Crystal record: TiZrMo2Si2 (I4mm)

This crystal was derived from HfZrTa2Si2 (I4mm) by replacing Hf by Ti, then replacing Ta by Mo.

Method
The geometry is from r2SCAN (500 eV cutoff) under symmetry constraints. Values from the hybrid HSE06, PBEsol and the machine-learned potential MACE-MPA-0 follow a separate relaxation.

Computing times, on virtual CPUs of a shared AMD EPYC server
Method | k-points | One run
r2SCAN | 10×10×10 | 80 s on 1 CPU
PBEsol | 10×10×10 | 47 s on 1 CPU
r2SCAN+SOC | 10×10×10 | 2.1 min on 1 CPU
HSE06 | 8×8×8 | 42 s on 6 CPUs
MACE-MPA-0 | n/a | under 1 s on 1 CPU
One run is the wall time to compute the 6-atom cell from scratch, at fixed geometry with those k-points, plus any analysis of its bands, orbitals and charges, which differs between methods.

HSE06 tends to make a metal's bands too wide and its moments too large, so a GGA is often nearer to measurement. The density of states is a broadened average over interpolated bands, and can be 20% or more from the value at the Fermi level itself.

Structure
The crystal is tetragonal (I4mm). Its primitive cell in fractional coordinates:
a, b, c = 3.727, 3.727, 7.539 Å; α, β, γ = 104.31°, 75.69°, 90°
Si 0.5424 0.4576 0.9153
Si 0.8115 0.1885 0.3769
Zr 0.3529 0.6471 0.2943
Ti 0.0048 0.9952 0.9904
Mo 0.6754 0.8246 0.6492
Mo 0.1754 0.3246 0.6492

Properties
Formation energy (eV/atom): r2SCAN gives −0.584, HSE06 gives −0.611, PBEsol gives −0.604, MACE-MPA-0 gives −0.599
Volume per atom (Å³): r2SCAN gives 16.36, HSE06 gives 16.14, PBEsol gives 16.01, MACE-MPA-0 gives 16.35
Bulk modulus (GPa): MACE-MPA-0 gives 204
Density of states at E_F (states/eV per atom): r2SCAN gives 0.54, HSE06 gives 0.39, PBEsol gives 0.59
Highest phonon at Γ (cm⁻¹): r2SCAN gives 391, HSE06 gives 405, PBEsol gives 394, MACE-MPA-0 gives 358

It has no band gap in r2SCAN, and the states at the Fermi level are mainly Mo d and Ti d. It has none in HSE06 either.

Stability
At 0 K, r2SCAN finds no imaginary vibration at the zone centre, though PBEsol finds almost no stiffness against one strain.